Relaxed structures: CrAl3

In CrAl3, every Al atom was replaced by Mg, Zn, Ga or Sn. Each began in the structure of CrAl3, and the atoms and the lattice relaxed within its symmetry.

CrAl3 (I4/mmm), spin-polarized, not the ground state, relaxed in r2SCAN:
{"group": "I4/mmm", "cell": {"a": 3.834, "c": 16.014}, "sites": [["Al", "4c", 0, 0.5, 0], ["Al", "4d", 0, 0.5, 0.25], ["Al", "4e", 0, 0, 0.3766], ["Cr", "4e", 0, 0, 0.1232]]}

CrAl3 (I4/mmm), spin-polarized, not the ground state, relaxed in HSE06:
{"group": "I4/mmm", "cell": {"a": 3.87, "c": 16.134}, "sites": [["Al", "4c", 0, 0.5, 0], ["Al", "4d", 0, 0.5, 0.25], ["Al", "4e", 0, 0, 0.3768], ["Cr", "4e", 0, 0, 0.1236]]}

CrAl3 (I4/mmm), spin-polarized, not the ground state, relaxed in HISS:
{"group": "I4/mmm", "cell": {"a": 3.896, "c": 16.11}, "sites": [["Al", "4c", 0, 0.5, 0], ["Al", "4d", 0, 0.5, 0.25], ["Al", "4e", 0, 0, 0.3766], ["Cr", "4e", 0, 0, 0.1238]]}

CrMg3 (I4/mmm), spin-polarized, relaxed in r2SCAN:
{"group": "I4/mmm", "cell": {"a": 4.431, "c": 16.836}, "sites": [["Cr", "4e", 0, 0, 0.1274], ["Mg", "4c", 0, 0.5, 0], ["Mg", "4d", 0, 0.5, 0.25], ["Mg", "4e", 0, 0, 0.3748]]}

CrMg3 (I4/mmm), spin-polarized, relaxed in PBEsol:
{"group": "I4/mmm", "cell": {"a": 4.333, "c": 16.957}, "sites": [["Cr", "4e", 0, 0, 0.1264], ["Mg", "4c", 0, 0.5, 0], ["Mg", "4d", 0, 0.5, 0.25], ["Mg", "4e", 0, 0, 0.3743]]}

CrMg3 (I4/mmm), spin-polarized, relaxed in HSE06:
{"group": "I4/mmm", "cell": {"a": 4.473, "c": 16.936}, "sites": [["Cr", "4e", 0, 0, 0.1271], ["Mg", "4c", 0, 0.5, 0], ["Mg", "4d", 0, 0.5, 0.25], ["Mg", "4e", 0, 0, 0.375]]}

CrMg3 (I4/mmm), spin-polarized, relaxed in HISS:
{"group": "I4/mmm", "cell": {"a": 4.465, "c": 17.23}, "sites": [["Cr", "4e", 0, 0, 0.1272], ["Mg", "4c", 0, 0.5, 0], ["Mg", "4d", 0, 0.5, 0.25], ["Mg", "4e", 0, 0, 0.3751]]}

CrZn3 (I4/mmm), spin-polarized, relaxed in PBEsol:
{"group": "I4/mmm", "cell": {"a": 3.812, "c": 14.801}, "sites": [["Cr", "4e", 0, 0, 0.1216], ["Zn", "4c", 0, 0.5, 0], ["Zn", "4d", 0, 0.5, 0.25], ["Zn", "4e", 0, 0, 0.37]]}

CrZn3 (I4/mmm), spin-polarized, relaxed in HSE06:
{"group": "I4/mmm", "cell": {"a": 3.946, "c": 15.656}, "sites": [["Cr", "4e", 0, 0, 0.124], ["Zn", "4c", 0, 0.5, 0], ["Zn", "4d", 0, 0.5, 0.25], ["Zn", "4e", 0, 0, 0.3719]]}

CrZn3 (I4/mmm), spin-polarized, relaxed in HISS:
{"group": "I4/mmm", "cell": {"a": 3.975, "c": 15.426}, "sites": [["Cr", "4e", 0, 0, 0.1243], ["Zn", "4c", 0, 0.5, 0], ["Zn", "4d", 0, 0.5, 0.25], ["Zn", "4e", 0, 0, 0.3721]]}

CrGa3 (I4/mmm), spin-polarized, not the ground state, relaxed in PBEsol:
{"group": "I4/mmm", "cell": {"a": 3.744, "c": 16.282}, "sites": [["Cr", "4e", 0, 0, 0.1243], ["Ga", "4c", 0, 0.5, 0], ["Ga", "4d", 0, 0.5, 0.25], ["Ga", "4e", 0, 0, 0.3778]]}

CrGa3 (I4/mmm), spin-polarized, not the ground state, relaxed in HSE06 (doubtful):
{"group": "I4/mmm", "cell": {"a": 3.911, "c": 16.985}, "sites": [["Cr", "4e", 0, 0, 0.1292], ["Ga", "4c", 0, 0.5, 0], ["Ga", "4d", 0, 0.5, 0.25], ["Ga", "4e", 0, 0, 0.3784]]}

CrGa3 (I4/mmm), spin-polarized, not the ground state, relaxed in HISS (doubtful):
{"group": "I4/mmm", "cell": {"a": 3.971, "c": 16.652}, "sites": [["Cr", "4e", 0, 0, 0.1289], ["Ga", "4c", 0, 0.5, 0], ["Ga", "4d", 0, 0.5, 0.25], ["Ga", "4e", 0, 0, 0.378]]}

CrSn3 (I4/mmm), spin-polarized, relaxed in PBEsol:
{"group": "I4/mmm", "cell": {"a": 4.509, "c": 18.004}, "sites": [["Cr", "4e", 0, 0, 0.1283], ["Sn", "4c", 0, 0.5, 0], ["Sn", "4d", 0, 0.5, 0.25], ["Sn", "4e", 0, 0, 0.377]]}

CrSn3 (I4/mmm), spin-polarized, relaxed in HSE06:
{"group": "I4/mmm", "cell": {"a": 4.598, "c": 18.31}, "sites": [["Cr", "4e", 0, 0, 0.1265], ["Sn", "4c", 0, 0.5, 0], ["Sn", "4d", 0, 0.5, 0.25], ["Sn", "4e", 0, 0, 0.3772]]}

CrSn3 (I4/mmm), spin-polarized, relaxed in HISS:
{"group": "I4/mmm", "cell": {"a": 4.583, "c": 18.449}, "sites": [["Cr", "4e", 0, 0, 0.1261], ["Sn", "4c", 0, 0.5, 0], ["Sn", "4d", 0, 0.5, 0.25], ["Sn", "4e", 0, 0, 0.3773]]}

CrGa3 (I4/mmm), held on the lattice of CrAl3, spin-polarized, relaxed in r2SCAN:
{"group": "I4/mmm", "cell": {"a": 3.834, "c": 16.013}, "sites": [["Cr", "4e", 0, 0, 0.1226], ["Ga", "4c", 0, 0.5, 0], ["Ga", "4d", 0, 0.5, 0.25], ["Ga", "4e", 0, 0, 0.3778]]}

CrGa3 (I4/mmm), held on the lattice of CrAl3, spin-polarized, relaxed in PBEsol:
{"group": "I4/mmm", "cell": {"a": 3.79, "c": 15.948}, "sites": [["Cr", "4e", 0, 0, 0.1227], ["Ga", "4c", 0, 0.5, 0], ["Ga", "4d", 0, 0.5, 0.25], ["Ga", "4e", 0, 0, 0.3775]]}

CrGa3 (I4/mmm), held on the lattice of CrAl3, spin-polarized, relaxed in HSE06 (doubtful):
{"group": "I4/mmm", "cell": {"a": 3.87, "c": 16.137}, "sites": [["Cr", "4e", 0, 0, 0.1256], ["Ga", "4c", 0, 0.5, 0], ["Ga", "4d", 0, 0.5, 0.25], ["Ga", "4e", 0, 0, 0.3775]]}

CrGa3 (I4/mmm), held on the lattice of CrAl3, spin-polarized, relaxed in HISS (doubtful):
{"group": "I4/mmm", "cell": {"a": 3.896, "c": 16.111}, "sites": [["Cr", "4e", 0, 0, 0.1265], ["Ga", "4c", 0, 0.5, 0], ["Ga", "4d", 0, 0.5, 0.25], ["Ga", "4e", 0, 0, 0.3772]]}
